Crystal record: B8P5Sb3 (Pm)

This crystal was derived from Ga8P5Sb3 (Pm; itself made from GaP by substitution) by replacing Ga by B.

The geometry is from r2SCAN (our DFT code, 500 eV cutoff) under symmetry constraints. Single-point runs followed with the hybrid HSE06 (VASP). Values from PBEsol (our DFT code) follow a separate relaxation.

Computing times, on virtual CPUs of a shared Intel Xeon server
Method | k-points | One run
r2SCAN (our DFT code) | 5×7×2 | 74 s on 1 CPU
PBEsol (our DFT code) | 5×7×2 | 65 s on 1 CPU
r2SCAN+SOC (our DFT code) | 5×7×2 | 2.8 min on 2 CPUs
TASK (VASP) | 5×7×2 | not given
HSE06 (VASP) | 3×4×1 | not given
ωB97X (VASP) | 3×4×1 | not given
One run is the wall time to compute the 16-atom cell from scratch, at fixed geometry with those k-points, plus any analysis of its bands, orbitals and charges, which differs between methods.

Spin-orbit coupling is left out of the properties listed below, though the crystal holds Sb. The formation energy's elemental references include orthorhombic P.

The crystal is monoclinic (Pm). Its primitive cell in extended XYZ format, in Å:
16
Lattice="5.5926 0 -0.0005 0 3.3743 0 -0.001 0 11.7726" pbc="T T T"
P 4.931 0 1.995
P 2.103 1.687 1.128
P 2.072 0 3.891
P 4.919 0 7.788
P 2.116 1.687 6.788
B 2.84 0 2.035
B 0.078 1.687 1.16
B 2.625 1.687 4.862
B 0.104 0 3.761
B 2.896 0 7.633
B 0.089 1.687 6.972
B 2.669 1.687 11.042
B 5.46 0 9.621
Sb 4.881 1.687 4.878
Sb 4.85 1.687 10.838
Sb 2.054 0 9.787

Property | r2SCAN | HSE06 | PBEsol
Band gap (eV) | 0.35 | 0.84 | 0.10
Formation energy (eV/atom) | −0.049 | n/a | −0.020
Volume per atom (Å³) | 13.88 | n/a | 13.68
Bulk modulus (GPa) | n/a | n/a | 140

In r2SCAN the gap is direct; the valence edge is mainly B p. ωB97X typically makes a semiconductor's gap 4.2 eV too wide. The hybrid ωB97X in the program VASP disagrees on the band gap, giving 5.53 eV.

At 0 K, r2SCAN finds no imaginary vibration at the zone centre.